Relaxed structures: Ca5P3H

One point defect at a time was put into Ca5P3H: H vacancy; Ca vacancy (14-fold site); Ca vacancy (5-fold site). The perfect cell has 36 atoms. Its lattice was held, and the atoms relaxed.

Ca5P3H (P63/mcm), relaxed in r2SCAN:
{"group": "P6_3/mcm", "cell": {"a": 8.245, "c": 6.555}, "sites": [["Ca", "4d", "1/3", "2/3", 0], ["Ca", "6g", 0, 0.2492, 0.25], ["H", "2b", 0, 0, 0], ["P", "6g", 0, 0.3906, 0.75]]}

Ca5P3H (P63/mcm), relaxed in PBEsol:
{"group": "P6_3/mcm", "cell": {"a": 8.178, "c": 6.431}, "sites": [["Ca", "4d", "1/3", "2/3", 0], ["Ca", "6g", 0, 0.2489, 0.25], ["H", "2b", 0, 0, 0], ["P", "6g", 0, 0.3912, 0.75]]}

Ca5P3H (P63/mcm), relaxed in r2SCAN+D3(BJ):
{"group": "P6_3/mcm", "cell": {"a": 8.203, "c": 6.47}, "sites": [["Ca", "4d", "1/3", "2/3", 0], ["Ca", "6g", 0, 0.249, 0.25], ["H", "2b", 0, 0, 0], ["P", "6g", 0, 0.3904, 0.75]]}

A neutral H vacancy in Ca5P3H (P63/mcm), 36-atom cell, spin-polarized, relaxed in r2SCAN:
{"group": "P-31m", "cell": {"a": 8.245, "c": 13.11}, "sites": [["Ca", "2c", "1/3", "2/3", 0], ["Ca", "2d", "1/3", "2/3", 0.5], ["Ca", "4h", "1/3", "2/3", 0.2507], ["Ca", "6k", 0, 0.2488, 0.6238], ["Ca", "6k", 0, 0.2525, 0.1301], ["H", "1b", 0, 0, 0.5], ["H", "2e", 0, 0, 0.2561], ["P", "6k", 0, 0.3898, 0.8738], ["P", "6k", 0, 0.3906, 0.3754]]}

A neutral H vacancy in Ca5P3H (P63/mcm), 36-atom cell, spin-polarized, relaxed in PBEsol:
{"group": "P-31m", "cell": {"a": 8.178, "c": 12.862}, "sites": [["Ca", "2c", "1/3", "2/3", 0], ["Ca", "2d", "1/3", "2/3", 0.5], ["Ca", "4h", "1/3", "2/3", 0.2507], ["Ca", "6k", 0, 0.2486, 0.6238], ["Ca", "6k", 0, 0.2522, 0.1299], ["H", "1b", 0, 0, 0.5], ["H", "2e", 0, 0, 0.2553], ["P", "6k", 0, 0.3902, 0.874], ["P", "6k", 0, 0.3911, 0.3754]]}

A neutral H vacancy in Ca5P3H (P63/mcm), 36-atom cell, spin-polarized, relaxed in r2SCAN+D3(BJ):
{"group": "P-31m", "cell": {"a": 8.203, "c": 12.94}, "sites": [["Ca", "2c", "1/3", "2/3", 0], ["Ca", "2d", "1/3", "2/3", 0.5], ["Ca", "4h", "1/3", "2/3", 0.2506], ["Ca", "6k", 0, 0.2487, 0.6239], ["Ca", "6k", 0, 0.2521, 0.1296], ["H", "1b", 0, 0, 0.5], ["H", "2e", 0, 0, 0.2553], ["P", "6k", 0, 0.3896, 0.8741], ["P", "6k", 0, 0.3904, 0.3754]]}

A neutral Ca vacancy (14-fold site) in Ca5P3H (P63/mcm), 36-atom cell, relaxed in r2SCAN:
{"group": "P312", "cell": {"a": 8.245, "c": 13.11}, "sites": [["Ca", "1d", "1/3", "2/3", 0.5], ["Ca", "1e", "2/3", "1/3", 0], ["Ca", "1f", "2/3", "1/3", 0.5], ["Ca", "2h", "1/3", "2/3", 0.2356], ["Ca", "2i", "2/3", "1/3", 0.2497], ["Ca", "6l", 0.011, 0.2699, 0.11], ["Ca", "6l", 0.2452, 0.0003, 0.6321], ["H", "1a", 0, 0, 0], ["H", "1b", 0, 0, 0.5], ["H", "2g", 0, 0, 0.2682], ["P", "6l", 0.0016, 0.3997, 0.3757], ["P", "6l", 0.3906, 0.0155, 0.8706]]}

A neutral Ca vacancy (14-fold site) in Ca5P3H (P63/mcm), 36-atom cell, relaxed in PBEsol:
{"group": "P312", "cell": {"a": 8.178, "c": 12.862}, "sites": [["Ca", "1d", "1/3", "2/3", 0.5], ["Ca", "1e", "2/3", "1/3", 0], ["Ca", "1f", "2/3", "1/3", 0.5], ["Ca", "2h", "1/3", "2/3", 0.234], ["Ca", "2i", "2/3", "1/3", 0.2497], ["Ca", "6l", 0.01, 0.2658, 0.1129], ["Ca", "6l", 0.2461, 0.0001, 0.6318], ["H", "1a", 0, 0, 0], ["H", "1b", 0, 0, 0.5], ["H", "2g", 0, 0, 0.2597], ["P", "6l", 0.0017, 0.3994, 0.3754], ["P", "6l", 0.3926, 0.0148, 0.8703]]}

A neutral Ca vacancy (14-fold site) in Ca5P3H (P63/mcm), 36-atom cell, relaxed in r2SCAN+D3(BJ):
{"group": "P312", "cell": {"a": 8.203, "c": 12.94}, "sites": [["Ca", "1d", "1/3", "2/3", 0.5], ["Ca", "1e", "2/3", "1/3", 0], ["Ca", "1f", "2/3", "1/3", 0.5], ["Ca", "2h", "1/3", "2/3", 0.2343], ["Ca", "2i", "2/3", "1/3", 0.2498], ["Ca", "6l", 0.0106, 0.2679, 0.1113], ["Ca", "6l", 0.2455, 0.0002, 0.632], ["H", "1a", 0, 0, 0], ["H", "1b", 0, 0, 0.5], ["H", "2g", 0, 0, 0.2636], ["P", "6l", 0.0016, 0.399, 0.3756], ["P", "6l", 0.3912, 0.0149, 0.8708]]}

A neutral Ca vacancy (5-fold site) in Ca5P3H (P63/mcm), 36-atom cell, relaxed in r2SCAN:
{"group": "Amm2", "cell": {"a": 13.11, "b": 14.28, "c": 8.245}, "sites": [["Ca", "2b", 0.5, 0, 0.2506], ["Ca", "4c", 0.2481, 0, 0.7551], ["Ca", "4d", 0, 0.1231, 0.8874], ["Ca", "4e", 0.5, 0.1228, 0.8787], ["Ca", "8f", 0.1201, 0.1564, 0.4919], ["Ca", "8f", 0.2405, 0.1235, 0.1241], ["Ca", "8f", 0.374, 0.1696, 0.5006], ["H", "4c", 0.1476, 0, 0.9886], ["H", "4c", 0.3816, 0, 0.9974], ["P", "2a", 0, 0, 0.6238], ["P", "2b", 0.5, 0, 0.6042], ["P", "4c", 0.2652, 0, 0.3975], ["P", "4d", 0, 0.2046, 0.1947], ["P", "4e", 0.5, 0.1984, 0.1985], ["P", "8f", 0.2504, 0.1979, 0.8025]]}

A neutral Ca vacancy (5-fold site) in Ca5P3H (P63/mcm), 36-atom cell, relaxed in PBEsol:
{"group": "Amm2", "cell": {"a": 12.862, "b": 14.165, "c": 8.178}, "sites": [["Ca", "2b", 0.5, 0, 0.251], ["Ca", "4c", 0.2477, 0, 0.7546], ["Ca", "4d", 0, 0.122, 0.8892], ["Ca", "4e", 0.5, 0.1229, 0.8781], ["Ca", "8f", 0.1203, 0.1565, 0.4917], ["Ca", "8f", 0.2426, 0.1231, 0.1237], ["Ca", "8f", 0.374, 0.1696, 0.5007], ["H", "4c", 0.1448, 0, 0.9879], ["H", "4c", 0.3794, 0, 0.9986], ["P", "2a", 0, 0, 0.6231], ["P", "2b", 0.5, 0, 0.604], ["P", "4c", 0.2662, 0, 0.3979], ["P", "4d", 0, 0.2063, 0.1959], ["P", "4e", 0.5, 0.1984, 0.1983], ["P", "8f", 0.2495, 0.1983, 0.8018]]}

A neutral Ca vacancy (5-fold site) in Ca5P3H (P63/mcm), 36-atom cell, relaxed in r2SCAN+D3(BJ):
{"group": "Amm2", "cell": {"a": 12.94, "b": 14.208, "c": 8.203}, "sites": [["Ca", "2a", 0, 0, 0.2506], ["Ca", "4c", 0.2523, 0, 0.755], ["Ca", "4d", 0, 0.1228, 0.8786], ["Ca", "4e", 0.5, 0.1224, 0.8879], ["Ca", "8f", 0.126, 0.1698, 0.5007], ["Ca", "8f", 0.2594, 0.1232, 0.1241], ["Ca", "8f", 0.3798, 0.1565, 0.4918], ["H", "4c", 0.1198, 0, 0.9976], ["H", "4c", 0.3548, 0, 0.9882], ["P", "2a", 0, 0, 0.6045], ["P", "2b", 0.5, 0, 0.6228], ["P", "4c", 0.2347, 0, 0.3975], ["P", "4d", 0, 0.1981, 0.1982], ["P", "4e", 0.5, 0.2044, 0.1951], ["P", "8f", 0.2502, 0.1978, 0.8026]]}
